Relaxed structures: Sr2MgPd4Sb3

The amount of Bi in Sr2MgPd4Sb3 was varied, by putting it in place of one Sb atom (5-fold site) in cells of 50 and 20 atoms. In each cell the atoms and the lattice relaxed.

Sr2MgPd4Sb3 (P-4m2), relaxed in HISS:
{"group": "P-4m2", "cell": {"a": 4.601, "c": 10.711}, "sites": [["Mg", "1a", 0, 0, 0], ["Pd", "1c", 0.5, 0.5, 0.5], ["Pd", "1d", 0, 0, 0.5], ["Pd", "2g", 0, 0.5, 0.8735], ["Sb", "1b", 0.5, 0.5, 0], ["Sb", "2g", 0, 0.5, 0.628], ["Sr", "2g", 0, 0.5, 0.2627]]}

Sr2MgPd4Sb3 (P-4m2), relaxed in HSE06:
{"group": "P-4m2", "cell": {"a": 4.605, "c": 10.734}, "sites": [["Mg", "1a", 0, 0, 0], ["Pd", "1c", 0.5, 0.5, 0.5], ["Pd", "1d", 0, 0, 0.5], ["Pd", "2g", 0, 0.5, 0.8736], ["Sb", "1b", 0.5, 0.5, 0], ["Sb", "2g", 0, 0.5, 0.6283], ["Sr", "2g", 0, 0.5, 0.2617]]}

Bi substituting for Sb (5-fold site) in Sr2MgPd4Sb3 (P-4m2), 6.67% Bi, relaxed in r2SCAN:
50
Lattice="4.5972 9.1917 0 -9.1908 4.5941 0 0 0 10.8557" pbc="T T T"
Mg 0.001 0.011 0.002
Sb -2.289 2.3 0
Mg -4.595 4.595 0.005
Mg -0.001 4.584 0.002
Sb -6.901 6.89 0
Sb -2.297 6.887 0.011
Sb 2.299 6.894 0.01
Mg -4.601 9.189 0.004
Mg 0.008 9.192 0.004
Sb -2.296 11.495 0.011
Pd -6.893 4.596 1.391
Pd -2.297 4.593 1.391
Pd 2.297 4.593 1.386
Pd -2.296 9.191 1.375
Pd 2.3 9.194 1.386
Sr -4.608 2.303 2.823
Sr -4.582 6.887 2.823
Sr 0.01 6.906 2.821
Sr -4.603 11.475 2.821
Sr 0 2.298 2.855
Sb -6.903 4.589 4.024
Sb -2.287 4.601 4.024
Sb -6.88 9.181 4.022
Sb -2.296 9.191 4.005
Sb 2.287 9.201 4.022
Pd -2.489 2.308 5.37
Pd -4.595 4.595 5.442
Pd 0.02 4.802 5.361
Pd -6.701 6.882 5.37
Pd -2.259 6.904 5.439
Pd 2.299 6.894 5.445
Pd -4.578 9.139 5.438
Pd -0.015 9.242 5.438
Pd -2.334 11.478 5.439
Pd -4.613 13.579 5.361
Bi 0 2.298 6.716
Sb -4.533 6.876 6.876
Sb 0.011 6.962 6.877
Sb -4.604 11.419 6.877
Sb -0.06 11.505 6.876
Sr -6.91 4.602 8.014
Sr -2.28 4.587 8.014
Sr 2.29 4.582 8.014
Sr 2.308 9.205 8.014
Sr -2.296 9.191 8.06
Pd -4.595 2.301 9.496
Pd 0 2.298 9.472
Pd -4.596 6.889 9.496
Pd 0.002 6.889 9.498
Pd -4.595 11.492 9.498

Bi substituting for Sb (5-fold site) in Sr2MgPd4Sb3 (P-4m2), 6.67% Bi, relaxed in PBEsol:
50
Lattice="4.5616 9.1209 0 -9.1202 4.5589 0 0 0 10.7512" pbc="T T T"
Mg 0.001 0.026 -0.001
Mg -0.001 4.534 -0.001
Mg -4.56 4.56 0.009
Sb -2.281 6.825 0.012
Sb 2.281 6.84 0.015
Mg -4.576 9.12 0.005
Mg 0.018 9.12 0.005
Sb -2.277 11.415 0.012
Pd -2.279 9.12 1.347
Pd -6.843 4.567 1.387
Pd -2.276 4.552 1.387
Pd 2.273 4.555 1.385
Pd 2.289 9.126 1.385
Sr -4.57 2.288 2.781
Sr 0 2.28 2.831
Sr -4.549 6.831 2.781
Sr 0.014 6.851 2.779
Sr -4.572 11.389 2.779
Sb -2.279 9.12 3.948
Sb -6.852 4.545 3.994
Sb -2.268 4.574 3.994
Sb -6.819 9.108 3.994
Sb 2.261 9.132 3.994
Pd -2.497 2.296 5.317
Pd 0.024 4.794 5.31
Pd -6.623 6.823 5.317
Pd -4.582 13.446 5.31
Pd -4.56 4.56 5.392
Pd 2.281 6.84 5.395
Pd -2.228 6.868 5.386
Pd -4.525 9.056 5.385
Pd -0.033 9.184 5.385
Pd -2.33 11.372 5.386
Bi 0 2.28 6.599
Sb -4.479 6.817 6.818
Sb 0.017 6.93 6.821
Sb -4.575 11.31 6.821
Sb -0.079 11.423 6.818
Sr -2.255 4.545 7.941
Sr 2.267 4.538 7.941
Sr -6.864 4.574 7.941
Sr 2.296 9.143 7.941
Sr -2.279 9.12 8.007
Pd 0 2.28 9.332
Pd -4.554 2.284 9.411
Pd -4.566 6.835 9.411
Pd 0.002 6.831 9.412
Pd -4.559 11.409 9.412
Sb -2.258 2.28 10.748
Sb -6.862 6.839 10.748

Bi substituting for Sb (5-fold site) in Sr2MgPd4Sb3 (P-4m2), 6.67% Bi, relaxed in HSE06:
50
Lattice="4.623 9.243 0 -9.2384 4.6177 0 0 0 10.7242" pbc="T T T"
Mg -9.235 4.622 0.003
Mg -4.618 4.619 0.002
Mg -0.002 4.616 0.003
Sb -2.308 6.933 0.016
Sb 2.312 6.932 0.006
Mg -4.61 9.236 0.002
Mg -0.004 9.245 0.002
Sb -2.306 11.549 0.016
Pd -6.924 9.235 1.338
Pd 2.31 9.247 1.338
Pd -6.925 4.617 1.357
Pd -2.312 4.621 1.357
Pd -2.307 9.241 1.369
Sr 0.001 2.31 2.818
Sr -4.599 6.928 2.806
Sr 0.005 6.949 2.801
Sr -4.619 11.533 2.801
Sr -0.014 11.553 2.806
Sb -6.943 4.626 3.991
Sb -2.294 4.612 3.991
Sb -6.925 9.229 3.975
Sb -2.307 9.241 4.009
Sb 2.311 9.252 3.975
Pd -2.49 2.308 5.307
Pd 0.024 4.815 5.3
Pd -6.747 6.931 5.307
Pd -4.638 13.666 5.3
Pd -4.618 4.619 5.37
Pd -2.274 6.911 5.376
Pd 2.312 6.932 5.37
Pd -4.633 9.194 5.37
Pd 0.019 9.287 5.37
Pd -2.34 11.57 5.376
Bi 0.001 2.31 6.632
Sb -4.559 6.917 6.772
Sb 0.01 6.997 6.776
Sb -4.624 11.485 6.776
Sb -0.055 11.565 6.772
Sr -6.944 4.622 7.905
Sr -2.293 4.616 7.905
Sr 2.305 4.613 7.908
Sr -2.307 9.241 7.935
Sr 2.319 9.251 7.908
Pd -4.623 2.314 9.393
Pd 0.001 2.31 9.392
Pd -4.614 6.924 9.393
Pd 0.001 6.931 9.399
Pd -4.614 11.551 9.399
Sb -2.307 2.317 10.721
Sb -6.93 6.921 10.721

Bi substituting for Sb (5-fold site) in Sr2MgPd4Sb3 (P-4m2), 16.7% Bi, relaxed in r2SCAN:
20
Lattice="-4.6115 4.6063 0 -4.6115 -4.6063 0 4.6115 0 10.8678" pbc="T T T"
Mg -4.612 -4.592 0.011
Sb -6.906 -2.303 0.012
Sb -2.317 -2.303 0.012
Mg -4.612 -0.014 0.011
Pd -6.917 0 1.382
Pd -2.306 0 1.382
Sr -4.612 2.303 2.801
Sr -4.612 -2.303 2.851
Sb -6.917 0 4.018
Sb -2.306 0 4.018
Pd -2.207 -2.303 5.396
Pd 0 -0.1 5.387
Pd -4.612 0.1 5.387
Pd -2.405 2.303 5.396
Bi 0 2.303 6.822
Sb 0 -2.303 6.89
Sr -2.306 0 8.046
Sr 2.306 0 8.046
Pd 0 -2.303 9.505
Pd 0 2.303 9.568

Bi substituting for Sb (5-fold site) in Sr2MgPd4Sb3 (P-4m2), 16.7% Bi, relaxed in PBEsol:
20
Lattice="-4.574 4.5681 0 -4.574 -4.5681 0 4.574 0 10.776" pbc="T T T"
Mg -4.574 -4.559 0.012
Sb -6.854 -2.284 0.013
Sb -2.294 -2.284 0.013
Mg -4.574 -0.009 0.012
Pd -6.861 0 1.378
Pd -2.287 0 1.378
Sr -4.574 -2.284 2.82
Sr -4.574 2.284 2.771
Sb -6.861 0 3.986
Sb -2.287 0 3.986
Pd 0 -0.101 5.342
Pd -4.574 0.101 5.342
Pd -2.187 -2.284 5.35
Pd -2.387 2.284 5.35
Sb 0 -2.284 6.838
Bi 0 2.284 6.752
Sr -2.287 0 7.986
Sr 2.287 0 7.986
Pd 0 -2.284 9.427
Pd 0 2.284 9.466

Bi substituting for Sb (5-fold site) in Sr2MgPd4Sb3 (P-4m2), 16.7% Bi, relaxed in HISS:
20
Lattice="-4.6515 4.648 0 -4.6515 -4.648 0 4.6515 0 10.6291" pbc="T T T"
Mg -4.652 -4.63 0.009
Sb -6.963 -2.324 0.012
Sb -2.34 -2.324 0.012
Mg -4.652 -0.018 0.009
Pd -6.977 0 1.318
Pd -2.326 0 1.318
Sr -4.651 -2.324 2.814
Sr -4.652 2.324 2.766
Sb -6.977 0 3.957
Sb -2.326 0 3.957
Pd -2.209 -2.324 5.278
Pd 0 -0.118 5.266
Pd -4.651 0.118 5.266
Pd -2.442 2.324 5.278
Sb 0 -2.324 6.723
Bi 0 2.324 6.652
Sr -2.326 0 7.83
Sr 2.326 0 7.83
Pd 0 -2.324 9.328
Pd 0 2.324 9.407

Bi substituting for Sb (5-fold site) in Sr2MgPd4Sb3 (P-4m2), 16.7% Bi, relaxed in HSE06:
20
Lattice="-4.651 4.6469 0 -4.651 -4.6469 0 4.651 0 10.6725" pbc="T T T"
Mg -4.651 -4.633 0.01
Sb -6.965 -2.323 0.012
Sb -2.337 -2.323 0.012
Mg -4.651 -0.014 0.01
Pd -6.976 0 1.329
Pd -2.325 0 1.329
Sr -4.651 -2.323 2.815
Sr -4.651 2.323 2.766
Sb -6.976 0 3.968
Sb -2.325 0 3.968
Pd -2.212 -2.323 5.3
Pd 0 -0.114 5.289
Pd -4.651 0.114 5.289
Pd -2.439 2.323 5.3
Bi 0 2.323 6.677
Sb 0 -2.323 6.757
Sr -2.325 0 7.876
Sr 2.325 0 7.876
Pd 0 -2.323 9.367
Pd 0 2.323 9.431
